Relaxed structures from a DFT study of C on Ge's site in GeTe (R3m)

They can include metastable forms and reference structures, such as a clean host or a free molecule. Learned potentials proposed many of the starting structures, and made any amorphous part.

A periodic cell (CGe24Te25), relaxed in r2SCAN+rVV10 with forces of up to 0.19 eV/Å left:
50
Lattice="0 0 -10.8076 10.4285 6.0209 -3.6025 0 -12.0418 -3.6025" pbc="T T T"
Ge 10.409 -1.256 -14.466
Ge 8.33 -4.834 -14.443
C 10.417 6.008 -13.932
Te 0.005 -9.93 -13.061
Te 2.09 -6.047 -12.953
Te 4.186 -2.4 -12.97
Te 6.294 1.232 -12.969
Te 8.623 4.975 -12.993
Te 6.267 -6.026 -12.941
Te 8.35 -2.394 -12.948
Ge 4.165 -7.215 -10.867
Ge 2.014 -3.602 -10.903
Ge 10.416 -3.592 -10.875
Ge 4.074 0.034 -10.917
Ge 6.287 -3.637 -10.83
Ge 8.289 -0.013 -10.842
Ge 6.273 3.618 -10.846
Ge 10.409 3.607 -10.844
Te 1.84 -1.063 -9.459
Te 2.105 -8.434 -9.352
Te 0.021 -4.839 -9.396
Te 4.195 2.421 -9.368
Te 4.19 -4.799 -9.346
Te 8.364 -4.806 -9.346
Te 6.237 -1.197 -9.347
Te 8.349 2.419 -9.338
Ge 2.102 -6.044 -7.255
Ge 6.303 -5.985 -7.313
Ge 8.318 -2.48 -7.301
Ge 4.115 -2.402 -7.26
Ge 6.265 1.19 -7.27
Ge 2.08 1.194 -7.244
Ge 10.427 1.235 -7.228
Ge 8.337 4.809 -7.25
Te 0.017 -7.226 -5.765
Te 4.217 -7.216 -5.764
Te 6.246 -3.59 -5.796
Te 6.288 3.626 -5.771
Te 2.099 -3.617 -5.747
Te 0.014 0.002 -5.741
Te 4.182 0.012 -5.749
Te 8.367 0.003 -5.745
Ge 2.068 -8.533 -3.713
Ge 2.105 -1.231 -3.671
Ge 6.25 -1.186 -3.652
Ge 4.145 2.388 -3.661
Ge 8.399 2.428 -3.708
Ge 4.138 -4.861 -3.643
Te 2.097 1.208 -2.178
Te 0.023 -2.398 -2.138

A periodic cell (CGe24Te25, charge +2), relaxed in r2SCAN+rVV10 with forces of up to 0.14 eV/Å left:
50
Lattice="0 0 -10.8076 10.4285 6.0209 -3.6025 0 -12.0418 -3.6025" pbc="T T T"
Ge 8.337 -4.839 -14.394
Ge 10.401 -1.244 -14.418
Te 0.03 -9.949 -13.17
Te 8.631 4.983 -13.175
Te 2.099 -6.063 -12.966
Te 4.17 -2.404 -12.966
Te 6.288 1.215 -12.953
Te 6.272 -6.011 -12.904
Te 8.332 -2.411 -12.915
Ge 4.291 0.157 -11.078
Ge 1.944 -3.627 -10.991
Ge 4.147 -7.206 -10.858
Ge 10.416 -3.575 -10.876
Ge 6.246 -3.629 -10.849
Ge 8.282 -0.021 -10.82
Ge 6.302 3.632 -10.819
Ge 10.408 3.611 -10.794
C 0.017 0.006 -9.741
Te 1.827 -1.027 -9.571
Te 0.014 -4.872 -9.423
Te 4.154 -4.791 -9.352
Te 8.321 -4.799 -9.36
Te 6.226 -1.179 -9.358
Te 4.254 2.453 -9.416
Te 2.106 -8.438 -9.31
Te 8.364 2.411 -9.299
Ge 6.196 -5.921 -7.437
Ge 8.263 -2.524 -7.387
Ge 6.262 1.173 -7.258
Ge 2.079 -6.046 -7.247
Ge 4.124 -2.413 -7.21
Ge 2.099 1.206 -7.218
Ge 10.413 1.196 -7.246
Ge 8.265 4.77 -7.243
Te 0.006 -7.235 -5.758
Te 6.217 -3.579 -5.821
Te 8.353 -0.027 -5.753
Te 6.253 3.607 -5.755
Te 4.198 -7.209 -5.744
Te 2.078 -3.623 -5.708
Te 0.029 0.011 -5.729
Te 4.178 0.021 -5.704
Ge 2.281 -8.412 -3.867
Ge 8.405 2.305 -3.836
Ge 2.118 -1.235 -3.67
Ge 4.128 -4.865 -3.621
Ge 6.234 -1.204 -3.646
Ge 4.12 2.376 -3.646
Te 0.007 -2.439 -2.157
Te 2.08 1.199 -2.157

A periodic cell (CGe24Te25, charge -2), relaxed in r2SCAN+rVV10 with forces of up to 0.14 eV/Å left:
50
Lattice="0 0 -10.8076 10.4285 6.0209 -3.6025 0 -12.0418 -3.6025" pbc="T T T"
Ge 8.378 -4.878 -14.509
Te 0.086 -9.947 -13.154
Te 4.152 -2.4 -12.963
Te 8.365 -2.433 -12.951
Te 6.204 1.196 -12.958
Te 10.416 1.198 -12.994
Te 2.091 -6.011 -12.934
Te 6.261 -6.032 -12.947
Te 8.299 4.79 -12.891
Ge 6.417 3.7 -11.027
Ge 4.183 -7.235 -10.9
Ge 2.016 -3.524 -10.943
Ge 8.336 -0.008 -10.869
Ge 4.225 0.05 -10.86
Ge 10.4 3.672 -10.911
Ge 0.013 -7.232 -10.842
Ge 6.299 -3.649 -10.829
C 0.54 0.304 -10.811
Te 1.865 -0.984 -9.55
Te 4.139 -4.793 -9.362
Te 2.102 -8.442 -9.321
Te 8.299 -4.86 -9.309
Te 6.274 -1.208 -9.333
Te 4.166 2.406 -9.306
Te 8.342 2.414 -9.344
Te 10.407 6.005 -9.327
Ge 6.259 -6.052 -7.282
Ge 2.115 -6.004 -7.251
Ge 8.392 -2.517 -7.341
Ge 2.143 1.23 -7.275
Ge 6.258 1.215 -7.307
Ge 0.07 -9.701 -7.18
Ge 4.176 -2.395 -7.237
Ge 10.42 1.251 -7.227
Ge 8.25 4.758 -7.247
Te 0.004 -7.252 -5.756
Te 4.138 -7.274 -5.756
Te 6.246 -3.624 -5.787
Te 8.346 -0.041 -5.763
Te 2.079 -3.587 -5.747
Te 4.173 0.017 -5.715
Te 6.164 3.551 -5.678
Te 10.368 3.59 -5.705
Ge 2.152 -8.412 -3.651
Ge 4.164 -4.83 -3.668
Ge 3.996 2.3 -3.687
Ge 8.323 2.424 -3.681
Ge 6.288 -1.195 -3.645
Ge 2.067 -1.112 -3.579
Te 1.936 1.115 -1.807

A periodic cell (CGe24Te25, charge -1, net moment 1 μB), relaxed in r2SCAN+rVV10 with forces of up to 0.26 eV/Å left:
50
Lattice="0 0 -10.8076 10.4285 6.0209 -3.6025 0 -12.0418 -3.6025" pbc="T T T"
Ge 2.136 -8.455 -14.441
Ge 8.342 -4.862 -14.45
Ge 10.409 -1.208 -14.44
Te 0.105 -9.906 -13.157
Te 6.268 -6.021 -12.957
Te 6.232 1.183 -12.961
Te 10.422 1.203 -12.993
Te 2.098 -6.011 -12.937
Te 4.155 -2.405 -12.949
Te 8.339 -2.413 -12.942
Te 8.299 4.79 -12.891
Ge 6.416 3.699 -11.026
Ge 4.151 -7.233 -10.855
Ge 2.017 -3.567 -10.945
Ge 8.33 -0.03 -10.856
Ge 10.408 -3.666 -10.796
Ge 6.269 -3.65 -10.836
Ge 4.178 0.054 -10.837
C 0.632 0.36 -10.813
Ge 10.391 3.633 -10.846
Te 1.907 -0.984 -9.555
Te 4.134 -4.789 -9.357
Te 2.092 -8.431 -9.34
Te 8.326 -4.836 -9.329
Te 6.275 -1.205 -9.337
Te 4.19 2.42 -9.317
Te 8.354 2.414 -9.349
Ge 2.082 -6.026 -7.265
Ge 8.354 -2.498 -7.344
Ge 2.137 1.23 -7.302
Ge 6.237 1.185 -7.254
Ge 8.284 4.778 -7.253
Ge 6.235 -6.087 -7.233
Ge 4.159 -2.423 -7.232
Ge 10.407 1.226 -7.23
Te 0.001 -7.247 -5.751
Te 4.148 -7.248 -5.756
Te 6.255 -3.622 -5.792
Te 8.343 -0.051 -5.761
Te 0.013 0.004 -5.751
Te 2.081 -3.616 -5.74
Te 4.171 0.005 -5.732
Te 6.242 3.6 -5.728
Te 10.408 3.601 -5.726
Ge 4.141 -4.819 -3.654
Ge 6.254 -1.218 -3.662
Ge 2.036 -1.204 -3.588
Ge 4.053 2.335 -3.64
Ge 8.279 2.416 -3.632
Te 2.035 1.172 -1.988

A periodic cell (CGe24Te25, charge +1, net moment 1 μB), relaxed in r2SCAN+rVV10 with forces of up to 0.15 eV/Å left:
50
Lattice="0 0 -10.8076 10.4285 6.0209 -3.6025 0 -12.0418 -3.6025" pbc="T T T"
Ge 8.332 -4.837 -14.431
Ge 10.397 -1.234 -14.425
Te 0.03 -9.929 -13.106
Te 8.614 4.97 -13.054
Te 2.094 -6.063 -12.967
Te 4.171 -2.406 -12.975
Te 6.281 1.22 -12.959
Te 6.263 -6.024 -12.929
Te 8.334 -2.399 -12.932
Ge 1.973 -3.611 -10.957
Ge 4.207 0.111 -11.031
Ge 4.159 -7.208 -10.863
Ge 10.421 -3.571 -10.893
Ge 6.258 -3.63 -10.847
Ge 8.279 -0.02 -10.84
Ge 6.277 3.621 -10.83
Ge 10.408 3.612 -10.829
C 0.013 0.004 -9.871
Te 1.848 -1.034 -9.505
Te 0.013 -4.847 -9.407
Te 4.162 -4.793 -9.351
Te 8.326 -4.806 -9.354
Te 6.225 -1.186 -9.359
Te 4.223 2.436 -9.398
Te 2.093 -8.435 -9.326
Te 8.346 2.413 -9.326
Ge 6.273 -5.938 -7.395
Ge 8.29 -2.51 -7.355
Ge 2.096 -6.048 -7.25
Ge 6.264 1.181 -7.265
Ge 8.299 4.789 -7.261
Ge 4.13 -2.422 -7.215
Ge 2.08 1.197 -7.218
Ge 10.42 1.206 -7.244
Te 0.006 -7.231 -5.768
Te 4.198 -7.22 -5.756
Te 6.237 -3.592 -5.806
Te 8.355 -0.021 -5.755
Te 6.27 3.615 -5.767
Te 2.088 -3.628 -5.726
Te 0.006 0.001 -5.733
Te 4.171 0.007 -5.72
Ge 2.2 -8.462 -3.823
Ge 8.43 2.378 -3.793
Ge 2.122 -1.232 -3.688
Ge 4.131 2.381 -3.663
Ge 4.127 -4.868 -3.643
Ge 6.24 -1.187 -3.648
Te 0.004 -2.433 -2.152
Te 2.083 1.2 -2.185

A periodic cell (CGe24Te25), relaxed in r2SCAN+rVV10 with forces of up to 0.14 eV/Å left:
50
Lattice="0 0 -10.8076 10.4285 6.0209 -3.6025 0 -12.0418 -3.6025" pbc="T T T"
Ge 2.175 -8.417 -14.445
Ge 8.322 -4.881 -14.426
Ge 10.402 -1.226 -14.434
Te 0.139 -9.933 -13.267
Te 6.257 -6.034 -12.97
Te 4.132 -2.421 -12.961
Te 6.214 1.178 -12.968
Te 10.419 1.182 -12.998
Te 2.082 -6.018 -12.944
Te 8.314 -2.437 -12.933
Te 8.311 4.791 -12.903
Ge 2.028 -3.584 -10.966
C 0.725 0.408 -10.962
Ge 6.398 3.683 -11.013
Ge 8.351 -0.045 -10.862
Ge 4.111 -7.255 -10.816
Ge 6.255 -3.664 -10.842
Ge 10.35 -3.673 -10.786
Ge 4.235 0.056 -10.843
Ge 10.371 3.612 -10.823
Te 1.905 -0.951 -9.665
Te 4.096 -4.808 -9.363
Te 10.407 -1.246 -9.361
Te 8.341 2.402 -9.366
Te 2.05 -8.454 -9.336
Te 8.277 -4.868 -9.335
Te 6.264 -1.229 -9.344
Te 4.192 2.413 -9.327
Te 10.412 6.001 -9.344
Ge 8.352 -2.487 -7.362
Ge 2.079 -6.033 -7.279
Ge 2.111 1.205 -7.293
Ge 8.26 4.758 -7.259
Ge 6.264 -6.074 -7.224
Ge 4.145 -2.435 -7.226
Ge 6.209 1.148 -7.217
Ge 10.393 1.212 -7.237
Te 4.132 -7.264 -5.762
Te 6.24 -3.622 -5.793
Te 8.318 -0.078 -5.759
Te 2.052 -3.637 -5.725
Te 4.14 -0.034 -5.731
Te 6.211 3.574 -5.706
Te 10.359 3.568 -5.735
Ge 4.147 -4.801 -3.658
Ge 6.25 -1.22 -3.674
Ge 2.004 -1.255 -3.579
Ge 4.141 2.383 -3.604
Ge 8.309 2.431 -3.621
Te 1.996 1.145 -1.977

A periodic cell (CGe24Te25, charge -1, net moment 1 μB), relaxed in r2SCAN+rVV10 with forces of up to 0.22 eV/Å left:
50
Lattice="0 0 -10.8076 10.4285 6.0209 -3.6025 0 -12.0418 -3.6025" pbc="T T T"
Ge 8.305 -4.835 -14.49
Ge 10.412 -1.338 -14.527
C 10.403 5.999 -13.741
Te 0.033 -9.88 -13.006
Te 4.186 -2.383 -12.985
Te 8.359 -2.411 -12.967
Te 6.294 1.231 -12.959
Te 8.563 4.94 -12.978
Te 2.11 -6.018 -12.941
Te 6.271 -6 -12.938
Ge 4.156 -7.208 -10.881
Ge 2.016 -3.611 -10.885
Ge 10.407 -3.599 -10.904
Ge 4.075 0.001 -10.881
Ge 8.309 -0.016 -10.855
Ge 6.291 3.628 -10.871
Ge 10.397 3.584 -10.888
Ge 6.304 -3.656 -10.838
Te 0.027 -4.848 -9.403
Te 1.897 -1.06 -9.401
Te 4.207 2.427 -9.37
Te 2.117 -8.416 -9.343
Te 4.204 -4.8 -9.347
Te 8.381 -4.804 -9.344
Te 6.277 -1.189 -9.335
Te 8.37 2.406 -9.333
Ge 2.097 -6.062 -7.295
Ge 6.281 -6.02 -7.289
Ge 8.312 -2.472 -7.283
Ge 4.05 -2.36 -7.322
Ge 2.07 1.189 -7.28
Ge 6.266 1.179 -7.279
Ge 8.338 4.811 -7.253
Ge 10.419 1.26 -7.238
Te 0.037 -7.23 -5.782
Te 4.218 -7.214 -5.752
Te 2.096 -3.599 -5.763
Te 6.245 -3.58 -5.801
Te 0.018 0.005 -5.776
Te 6.298 3.634 -5.764
Te 4.202 0.015 -5.742
Te 8.374 0.016 -5.743
Ge 2.041 -8.518 -3.676
Ge 4.143 -4.844 -3.653
Ge 2.091 -1.233 -3.7
Ge 6.229 -1.185 -3.691
Ge 8.357 2.425 -3.686
Ge 4.125 2.378 -3.645
Te 2.088 1.203 -2.151
Te 0.032 -2.385 -2.142

A periodic cell (CGe24Te25, charge -1, net moment 1 μB), relaxed in r2SCAN+rVV10 with forces of up to 0.13 eV/Å left:
50
Lattice="0 0 -10.8076 10.4285 6.0209 -3.6025 0 -12.0418 -3.6025" pbc="T T T"
Te 10.372 -3.581 -16.485
Te 8.314 -7.193 -16.427
Ge 10.384 -1.325 -14.56
Ge 8.34 -4.873 -14.401
Ge 8.35 2.452 -14.372
Ge 2.006 -8.515 -14.346
Te 4.182 -2.378 -12.974
Te 4.142 -9.629 -12.901
Te 2.086 -6.011 -12.93
Te 6.241 -6.01 -12.897
Te 10.412 -5.998 -12.911
Te 8.329 -2.391 -12.935
Te 6.228 1.237 -12.938
Ge 6.405 3.697 -10.989
Ge 2.094 -10.784 -10.905
Ge 2.065 -3.706 -10.852
Ge 4.193 0.021 -10.881
Ge 10.381 3.589 -10.87
Ge 4.163 -7.285 -10.829
Ge 8.342 -7.194 -10.78
Ge 6.281 -3.659 -10.813
Ge 10.376 -3.678 -10.788
Ge 8.335 -0.019 -10.84
Te 1.853 -1.088 -9.767
Te 2.068 -8.435 -9.335
Te 6.242 -8.419 -9.282
Te 0.004 -4.79 -9.311
Te 4.162 -4.801 -9.303
Te 8.327 -4.786 -9.276
Te 6.243 -1.172 -9.331
Te 10.417 -1.164 -9.284
Te 8.348 2.449 -9.33
Ge 6.219 1.219 -7.265
Ge 6.228 -6.096 -7.159
Ge 2.076 -6.025 -7.227
Ge 4.171 -2.457 -7.229
Ge 8.348 -2.375 -7.198
Te 4.136 -7.237 -5.72
Te 2.08 -3.595 -5.716
Te 6.218 -3.569 -5.723
Te 4.155 0.039 -5.715
Te 8.354 0.077 -5.727
Ge 4.175 -4.859 -3.655
Ge 2.13 -1.199 -3.7
Ge 6.253 -1.21 -3.652
Ge 0.039 -4.848 -3.622
Ge 4.084 2.328 -3.647
Te 0.063 -2.252 -2.005
Te 1.99 1.101 -2.021
C 0.697 -0.458 -0.686

A periodic cell (CGe24Te25, charge -2), relaxed in r2SCAN+rVV10 with forces of up to 0.27 eV/Å left:
50
Lattice="0 0 -10.8076 10.4285 6.0209 -3.6025 0 -12.0418 -3.6025" pbc="T T T"
Te 10.184 -4.088 -17.035
Ge 8.409 -4.889 -14.678
Ge 6.308 -1.229 -14.425
Te 8.388 -2.417 -12.965
Te 2.089 -6.088 -12.896
Te 6.262 -6.05 -12.947
Te 4.179 -2.401 -12.913
Te 6.262 1.221 -12.935
Te 8.356 4.736 -12.696
Ge 4.313 -7.244 -11.045
Ge 8.364 -0.048 -10.952
Ge 6.37 3.636 -10.991
Ge 0.038 -7.231 -10.905
Ge 6.273 -3.596 -10.942
Ge 2.235 -3.676 -10.826
Ge 4.135 -0.092 -10.801
Te 8.586 -4.833 -9.716
Te 2.188 -8.42 -9.392
Te 0.055 -4.906 -9.37
Te 6.288 -1.225 -9.393
Te 4.298 -4.827 -9.332
Te 2.116 -1.275 -9.305
Te 8.371 2.329 -9.333
Te 4.166 2.382 -9.309
C 8.452 -4.527 -7.589
Ge 0.257 -9.538 -7.498
Ge 4.031 -2.42 -7.418
Ge 2.186 1.172 -7.33
Ge 6.316 1.298 -7.271
Ge 8.467 4.636 -7.331
Ge 2.093 -6.093 -7.228
Ge 8.11 -2.558 -7.185
Ge 0.029 -2.42 -7.22
Ge 6.86 -5.74 -7.13
Ge 10.416 1.235 -7.15
Te 0.021 -7.277 -5.784
Te 2.111 -3.649 -5.765
Te 0.071 -0.021 -5.782
Te 4.179 0.036 -5.759
Te 6.357 3.664 -5.761
Te 4.132 -7.28 -5.599
Te 8.367 0.168 -5.571
Te 6.139 -3.602 -5.469
Ge 2.243 -8.391 -3.825
Ge 2.138 -1.217 -3.729
Ge 8.317 2.308 -3.708
Ge 4.149 2.38 -3.662
Ge 4.192 -4.881 -3.637
Te 2.115 1.181 -2.2
Te 0.087 -2.377 -2.113

A periodic cell (CGe24Te25), relaxed in r2SCAN+rVV10 with forces of up to 0.20 eV/Å left:
50
Lattice="0 0 -10.8076 10.4285 6.0209 -3.6025 0 -12.0418 -3.6025" pbc="T T T"
Te 10.279 -3.881 -16.923
Ge 8.42 -4.839 -14.587
Ge 4.126 -4.919 -14.405
Ge 6.276 -1.262 -14.382
Ge 8.344 2.367 -14.399
Te 6.295 -6.071 -12.97
Te 8.413 -2.445 -12.963
Te 2.115 -6.139 -12.922
Te 4.176 -2.467 -12.924
Te 6.307 1.181 -12.937
Te 8.446 4.744 -12.841
Ge 4.283 -7.251 -10.976
Ge 6.366 3.658 -11.017
Ge 0.031 -7.281 -10.924
Ge 6.282 -3.662 -10.915
Ge 8.45 -0.045 -10.927
Ge 10.426 3.605 -10.851
Ge 2.219 -3.702 -10.818
Ge 4.038 -0.07 -10.8
Te 8.615 -4.746 -9.588
Te 2.204 -8.444 -9.387
Te 4.306 -4.89 -9.361
Te 6.328 -1.304 -9.354
Te 4.185 2.339 -9.381
Te 0.079 -4.925 -9.336
Te 2.089 -1.282 -9.34
Te 8.383 2.36 -9.331
Ge 0.248 -9.574 -7.468
C 8.579 -4.105 -7.473
Ge 3.967 -2.355 -7.408
Ge 2.137 -6.09 -7.264
Ge 2.146 1.165 -7.337
Ge 6.233 1.262 -7.308
Ge 8.436 4.589 -7.335
Ge 6.997 -5.511 -7.167
Ge 7.734 -2.302 -7.118
Te 0.074 -7.304 -5.815
Te 2.085 -3.665 -5.76
Te 0.066 -0.022 -5.793
Te 4.147 0.011 -5.796
Te 6.38 3.57 -5.767
Te 4.199 -7.308 -5.684
Te 8.372 -0.005 -5.72
Te 6.05 -3.546 -5.466
Ge 2.231 -8.417 -3.849
Ge 0.063 -4.84 -3.7
Ge 2.102 -1.293 -3.708
Ge 4.147 2.362 -3.618
Te 0.071 -2.505 -2.169
Te 2.125 1.108 -2.152

A periodic cell (CGe24Te25, charge -1, net moment 1 μB), relaxed in r2SCAN+rVV10 with forces of up to 0.26 eV/Å left:
50
Lattice="0 0 -10.8076 10.4285 6.0209 -3.6025 0 -12.0418 -3.6025" pbc="T T T"
Te 10.184 -4 -17.024
Ge 8.415 -4.865 -14.658
Ge 4.16 -4.893 -14.423
Ge 6.303 -1.244 -14.405
Te 6.275 -6.055 -12.964
Te 8.402 -2.424 -12.968
Te 2.098 -6.111 -12.912
Te 4.174 -2.432 -12.927
Te 6.284 1.198 -12.942
Te 8.381 4.754 -12.763
Ge 4.306 -7.233 -11.011
Ge 6.377 3.647 -10.99
Ge 0.045 -7.23 -10.893
Ge 6.269 -3.611 -10.939
Ge 8.393 -0.062 -10.941
Ge 2.225 -3.672 -10.828
Ge 4.12 -0.105 -10.775
Te 8.588 -4.813 -9.703
Te 2.2 -8.42 -9.39
Te 0.072 -4.905 -9.353
Te 4.3 -4.848 -9.357
Te 6.319 -1.264 -9.375
Te 2.104 -1.273 -9.32
Te 8.378 2.341 -9.338
Te 4.183 2.355 -9.345
C 8.467 -4.411 -7.595
Ge 0.265 -9.56 -7.485
Ge 4.009 -2.387 -7.397
Ge 2.17 1.18 -7.331
Ge 6.291 1.289 -7.273
Ge 8.446 4.606 -7.34
Ge 2.114 -6.092 -7.225
Ge 6.867 -5.663 -7.152
Ge 0.02 -2.42 -7.229
Ge 8.037 -2.459 -7.116
Te 0.036 -7.303 -5.791
Te 2.095 -3.653 -5.758
Te 0.066 -0.014 -5.794
Te 4.164 0.024 -5.777
Te 6.368 3.638 -5.756
Te 4.151 -7.297 -5.63
Te 8.357 0.142 -5.589
Te 6.122 -3.577 -5.477
Ge 2.249 -8.407 -3.84
Ge 2.118 -1.243 -3.723
Ge 0.004 -4.817 -3.595
Ge 8.332 2.334 -3.644
Ge 4.144 2.371 -3.637
Te 2.118 1.149 -2.179
Te 0.075 -2.431 -2.143

A periodic cell (CGe24Te25, charge +2), relaxed in HSE06:
50
Lattice="0 0 -10.8076 10.4285 6.0209 -3.6025 0 -12.0418 -3.6025" pbc="T T T"
Ge 8.333 -4.837 -14.379
Ge 10.405 -1.252 -14.4
Te 0.022 -9.961 -13.171
Te 8.644 4.988 -13.172
Te 2.105 -6.068 -12.97
Te 4.175 -2.404 -12.968
Te 6.294 1.209 -12.959
Te 6.267 -6.001 -12.907
Te 8.328 -2.413 -12.922
Ge 4.293 0.165 -11.079
Ge 1.937 -3.637 -10.997
Ge 4.153 -7.211 -10.853
Ge 10.422 -3.57 -10.865
Ge 6.241 -3.624 -10.841
Ge 8.293 -0.025 -10.818
Ge 6.31 3.64 -10.806
Ge 10.408 3.608 -10.773
C 0.013 0.005 -9.745
Te 1.814 -1.026 -9.568
Te 0.007 -4.876 -9.432
Te 4.152 -4.804 -9.356
Te 8.309 -4.791 -9.381
Te 6.229 -1.165 -9.368
Te 4.259 2.454 -9.426
Te 2.12 -8.434 -9.315
Te 8.365 2.402 -9.306
Ge 6.197 -5.907 -7.435
Ge 8.249 -2.526 -7.395
Ge 2.068 -6.051 -7.237
Ge 4.124 -2.412 -7.194
Ge 2.093 1.209 -7.199
Ge 6.266 1.177 -7.248
Ge 10.413 1.193 -7.242
Ge 8.261 4.766 -7.236
Te 0.005 -7.228 -5.763
Te 4.196 -7.197 -5.754
Te 6.213 -3.579 -5.827
Te 8.352 -0.03 -5.753
Te 6.243 3.604 -5.757
Te 2.078 -3.63 -5.719
Te 0.023 0.011 -5.734
Te 4.184 0.029 -5.714
Ge 2.293 -8.414 -3.872
Ge 8.412 2.299 -3.835
Ge 2.123 -1.238 -3.662
Ge 4.129 -4.851 -3.614
Ge 6.226 -1.209 -3.636
Ge 4.118 2.375 -3.634
Te 0.007 -2.457 -2.177
Te 2.092 1.203 -2.179

A periodic cell (CGe24Te25, charge +1, net moment 1 μB), relaxed in HSE06:
50
Lattice="0 0 -10.8076 10.4285 6.0209 -3.6025 0 -12.0418 -3.6025" pbc="T T T"
Ge 8.332 -4.833 -14.414
Ge 10.4 -1.242 -14.412
Te 0.025 -9.933 -13.102
Te 8.627 4.977 -13.05
Te 2.095 -6.065 -12.971
Te 4.176 -2.406 -12.979
Te 6.284 1.217 -12.967
Te 6.264 -6.016 -12.937
Te 8.329 -2.4 -12.937
Ge 1.971 -3.613 -10.961
Ge 4.2 0.113 -11.028
Ge 4.163 -7.211 -10.861
Ge 10.425 -3.567 -10.88
Ge 6.248 -3.624 -10.841
Ge 8.286 -0.022 -10.838
Ge 6.283 3.623 -10.819
Ge 10.41 3.607 -10.81
C 0.013 0.006 -9.874
Te 1.841 -1.036 -9.498
Te 0.008 -4.848 -9.416
Te 4.16 -4.806 -9.357
Te 8.314 -4.796 -9.382
Te 6.227 -1.174 -9.368
Te 4.222 2.432 -9.409
Te 2.107 -8.432 -9.333
Te 8.351 2.406 -9.335
Ge 6.278 -5.936 -7.389
Ge 8.285 -2.511 -7.359
Ge 6.272 1.186 -7.255
Ge 8.288 4.781 -7.25
Ge 2.088 -6.053 -7.241
Ge 4.129 -2.422 -7.207
Ge 2.074 1.198 -7.203
Ge 10.416 1.2 -7.242
Te 0.004 -7.226 -5.773
Te 4.199 -7.209 -5.761
Te 6.238 -3.594 -5.812
Te 8.354 -0.023 -5.754
Te 6.256 3.612 -5.77
Te 2.089 -3.635 -5.734
Te 0.003 0 -5.739
Te 4.18 0.017 -5.733
Ge 2.201 -8.467 -3.821
Ge 8.428 2.382 -3.787
Ge 2.126 -1.237 -3.676
Ge 4.132 2.383 -3.651
Ge 4.127 -4.857 -3.632
Ge 6.234 -1.189 -3.639
Te 0.005 -2.45 -2.176
Te 2.095 1.205 -2.206

A periodic cell (CGe24Te25), relaxed in HSE06:
50
Lattice="0 0 -10.8076 10.4285 6.0209 -3.6025 0 -12.0418 -3.6025" pbc="T T T"
Te 10.257 -3.885 -16.939
Ge 8.427 -4.837 -14.593
Ge 4.116 -4.928 -14.387
Ge 6.287 -1.269 -14.377
Ge 8.344 2.368 -14.385
Te 6.294 -6.064 -12.985
Te 8.415 -2.451 -12.968
Te 2.111 -6.139 -12.924
Te 4.183 -2.472 -12.944
Te 6.314 1.176 -12.931
Te 8.432 4.741 -12.838
Ge 4.292 -7.25 -10.964
Ge 6.363 3.661 -11.015
Ge 0.028 -7.286 -10.908
Ge 6.278 -3.667 -10.913
Ge 8.464 -0.052 -10.912
Ge 2.221 -3.705 -10.808
Ge 4.035 -0.057 -10.8
Ge 10.418 3.608 -10.841
Te 8.615 -4.703 -9.572
Te 2.206 -8.425 -9.397
Te 4.306 -4.891 -9.369
Te 4.187 2.338 -9.385
Te 0.078 -4.929 -9.343
Te 2.114 -1.288 -9.318
Te 6.353 -1.323 -9.335
Te 8.38 2.365 -9.344
Ge 0.26 -9.564 -7.453
C 8.562 -4.078 -7.491
Ge 3.967 -2.348 -7.401
Ge 2.137 -6.084 -7.254
Ge 2.134 1.182 -7.321
Ge 6.22 1.26 -7.307
Ge 8.433 4.569 -7.329
Ge 7.006 -5.495 -7.165
Ge 7.702 -2.307 -7.113
Te 0.091 -7.303 -5.821
Te 2.091 -3.657 -5.772
Te 0.062 -0.017 -5.794
Te 4.135 0.019 -5.81
Te 8.367 -0.026 -5.766
Te 6.379 3.549 -5.777
Te 4.187 -7.305 -5.679
Te 6.045 -3.546 -5.463
Ge 2.233 -8.422 -3.841
Ge 0.071 -4.854 -3.711
Ge 2.1 -1.297 -3.702
Ge 4.154 2.369 -3.605
Te 0.07 -2.54 -2.196
Te 2.141 1.114 -2.164

A periodic cell (CGe24Te25, charge -1, net moment 1 μB), relaxed in HSE06:
50
Lattice="0 0 -10.8076 10.4285 6.0209 -3.6025 0 -12.0418 -3.6025" pbc="T T T"
Te 10.162 -4.016 -17.028
Ge 8.407 -4.867 -14.646
Ge 4.158 -4.889 -14.409
Ge 6.307 -1.253 -14.399
Te 6.274 -6.049 -12.975
Te 8.403 -2.428 -12.971
Te 2.103 -6.107 -12.915
Te 4.176 -2.428 -12.945
Te 6.288 1.199 -12.945
Te 8.37 4.76 -12.751
Ge 4.316 -7.232 -11.001
Ge 6.385 3.652 -10.982
Ge 0.038 -7.231 -10.882
Ge 6.255 -3.606 -10.938
Ge 8.393 -0.071 -10.934
Ge 2.225 -3.672 -10.825
Ge 4.127 -0.102 -10.774
Te 8.583 -4.795 -9.705
Te 2.209 -8.405 -9.411
Te 0.068 -4.905 -9.36
Te 4.292 -4.852 -9.365
Te 6.326 -1.262 -9.381
Te 8.376 2.329 -9.355
Te 4.188 2.359 -9.355
Te 2.126 -1.284 -9.302
C 8.46 -4.407 -7.607
Ge 0.278 -9.55 -7.476
Ge 4.016 -2.384 -7.386
Ge 2.168 1.185 -7.318
Ge 6.29 1.291 -7.266
Ge 8.439 4.593 -7.332
Ge 2.105 -6.099 -7.218
Ge 0.016 -2.422 -7.211
Ge 6.873 -5.661 -7.149
Ge 8.032 -2.47 -7.114
Te 0.032 -7.3 -5.794
Te 2.105 -3.654 -5.77
Te 0.058 -0.01 -5.796
Te 4.169 0.029 -5.796
Te 6.361 3.624 -5.76
Te 4.15 -7.295 -5.629
Te 8.355 0.165 -5.592
Te 6.119 -3.581 -5.48
Ge 2.254 -8.404 -3.839
Ge 2.114 -1.244 -3.716
Ge 0.006 -4.824 -3.595
Ge 8.334 2.337 -3.633
Ge 4.141 2.374 -3.631
Te 0.078 -2.458 -2.169
Te 2.131 1.155 -2.194
